Relaxed structures: NiRu7

Biaxial strain was applied to NiRu7 in the (10-10) plane. Positive strain is tensile. The atoms and the rest of the lattice relaxed, so that the only stress is the imposed one.

NiRu7 (P-6m2), -0.5% biaxial strain in the (10-10) plane, relaxed in r2SCAN (VASP):
{"group": "Amm2", "cell": {"a": 4.213, "b": 5.347, "c": 9.343}, "sites": [["Ni", "2b", 0.5, 0, 0.8332], ["Ru", "2a", 0, 0, "1/6"], ["Ru", "2a", 0, 0, 0.6727], ["Ru", "2b", 0.5, 0, 0.3333], ["Ru", "4d", 0, 0.2417, 0.9141], ["Ru", "4e", 0.5, 0.2496, 0.583]]}

NiRu7 (P-6m2), -0.5% biaxial strain in the (10-10) plane, relaxed in PBEsol (VASP):
{"group": "Amm2", "cell": {"a": 4.192, "b": 5.315, "c": 9.286}, "sites": [["Ni", "2b", 0.5, 0, 0.8332], ["Ru", "2a", 0, 0, 0.1667], ["Ru", "2a", 0, 0, 0.6723], ["Ru", "2b", 0.5, 0, 0.3333], ["Ru", "4d", 0, 0.2423, 0.9143], ["Ru", "4e", 0.5, 0.2497, 0.583]]}

NiRu7 (P-6m2), -1% biaxial strain in the (10-10) plane, relaxed in r2SCAN (VASP):
{"group": "Amm2", "cell": {"a": 4.191, "b": 5.32, "c": 9.381}, "sites": [["Ni", "2b", 0.5, 0, 0.8331], ["Ru", "2a", 0, 0, 0.1667], ["Ru", "2a", 0, 0, 0.6732], ["Ru", "2b", 0.5, 0, 0.3331], ["Ru", "4d", 0, 0.2419, 0.9143], ["Ru", "4e", 0.5, 0.2495, 0.5827]]}

NiRu7 (P-6m2), -1% biaxial strain in the (10-10) plane, relaxed in PBEsol (VASP):
{"group": "Amm2", "cell": {"a": 4.171, "b": 5.288, "c": 9.323}, "sites": [["Ni", "2b", 0.5, 0, 0.8331], ["Ru", "2a", 0, 0, 0.1667], ["Ru", "2a", 0, 0, 0.6728], ["Ru", "2b", 0.5, 0, 0.3331], ["Ru", "4d", 0, 0.2424, 0.9145], ["Ru", "4e", 0.5, 0.2496, 0.5827]]}

NiRu7 (P-6m2), -1.5% biaxial strain in the (10-10) plane, relaxed in r2SCAN (VASP):
{"group": "Amm2", "cell": {"a": 4.17, "b": 5.293, "c": 9.42}, "sites": [["Ni", "2b", 0.5, 0, 0.833], ["Ru", "2a", 0, 0, 0.1666], ["Ru", "2a", 0, 0, 0.6738], ["Ru", "2b", 0.5, 0, 0.3328], ["Ru", "4d", 0, 0.242, 0.9145], ["Ru", "4e", 0.5, 0.2494, 0.5824]]}

NiRu7 (P-6m2), -1.5% biaxial strain in the (10-10) plane, relaxed in PBEsol (VASP):
{"group": "Amm2", "cell": {"a": 4.15, "b": 5.261, "c": 9.361}, "sites": [["Ni", "2b", 0.5, 0, 0.8329], ["Ru", "2a", 0, 0, 0.1667], ["Ru", "2a", 0, 0, 0.6733], ["Ru", "2b", 0.5, 0, 0.3328], ["Ru", "4d", 0, 0.2425, 0.9147], ["Ru", "4e", 0.5, 0.2495, 0.5824]]}

NiRu7 (P-6m2), -1.5% biaxial strain in the (10-10) plane, other dimensions held, relaxed in r2SCAN (VASP):
{"group": "Amm2", "cell": {"a": 4.17, "b": 5.293, "c": 9.308}, "sites": [["Ni", "2b", 0.5, 0, 0.8331], ["Ru", "2a", 0, 0, 0.1667], ["Ru", "2a", 0, 0, 0.673], ["Ru", "2b", 0.5, 0, 0.3331], ["Ru", "4d", 0, 0.242, 0.9143], ["Ru", "4e", 0.5, 0.2495, 0.5828]]}

NiRu7 (P-6m2), -1.5% biaxial strain in the (10-10) plane, other dimensions held, relaxed in PBEsol (VASP):
{"group": "Amm2", "cell": {"a": 4.15, "b": 5.261, "c": 9.252}, "sites": [["Ni", "2b", 0.5, 0, 0.8331], ["Ru", "2a", 0, 0, 0.1667], ["Ru", "2a", 0, 0, 0.6726], ["Ru", "2b", 0.5, 0, 0.3331], ["Ru", "4d", 0, 0.2426, 0.9145], ["Ru", "4e", 0.5, 0.2496, 0.5828]]}
